Crystal record: VMoSi (Ima2)

This crystal was built from TiMoSi (Ima2; itself made from Ta2Si by substitution) by replacing Ti by V.

The geometry is from r2SCAN (our DFT code, 500 eV cutoff) under symmetry constraints. Values from PBEsol (our DFT code) follow a separate relaxation.

Computing times, on virtual CPUs of a shared AMD EPYC server
Method | k-points | One run
r2SCAN (our DFT code) | 9×9×9 | 79 s on 1 CPU
PBEsol (our DFT code) | 9×9×9 | 50 s on 1 CPU
TM (VASP) | 9×9×9 | not given
TPSS (VASP) | 9×9×9 | not given
HSE06 (our DFT code) | 7×7×7 | 1.7 min on 2 CPUs
One run is the wall time to compute the 6-atom cell from scratch, at fixed geometry with those k-points, plus any analysis of its bands, orbitals and charges, which differs between methods.

The plasma energy is the unscreened one, from the bands' slopes on the Fermi surface, which was sampled on a fine grid of its own, and not on the k-mesh. It is not the plasmon's energy, which is shifted by transitions between bands. Among metals that have been measured, Drude fits to optical data mostly come within 10% of such values for simple and noble metals. They are up to about 40% lower for transition metals and their compounds, and lower still for strongly correlated ones. The mean over directions is a root mean square. The resistivity is only the part that phonons cause in a perfect, ordered crystal, by the Boltzmann equation with harmonic phonons and no thermal expansion. In tests, half of 74 compounds measured 1.1 to 2 times r2SCAN's value, or 1.2 to 2.1 times PBEsol's, in part from their defects. A quarter measured more, carbides often several times as much, and a few about a third less than was computed. With a mean free path under about 3 nm a real metal's resistivity begins to saturate. That is left out, and may be why PBEsol puts titanium's and vanadium's about 25% high. Vanadium's is 60% high in r2SCAN, which makes its coupling too strong. The mean over directions is the inverse of the mean conductivity, and is near a polycrystal's value.

Orthorhombic, Ima2 (No. 46), with a = 4.889 Å, b = 5.819 Å, c = 5.815 Å
Si 4a (0, 0, 0.247)
V 4b (1/4, 0.340, 0.409)
Mo 4b (1/4, 0.656, 0.094)

Property | Method and value
Formation energy (eV/atom) | r2SCAN gives −0.407, PBEsol gives −0.428
Volume per atom (Å³) | r2SCAN gives 13.79, PBEsol gives 13.60
Resistivity from phonons at 300 K (mean over directions), in μΩ cm | r2SCAN gives 52.0, PBEsol gives 46.4
Drude plasma energy (mean over directions), in eV | r2SCAN gives 3.71, PBEsol gives 3.83

It has no band gap in r2SCAN, and the states at the Fermi level are mainly V d and Mo d. It has none in HSE06 either.

At 0 K, r2SCAN finds no imaginary vibration in a supercell of 384 atoms.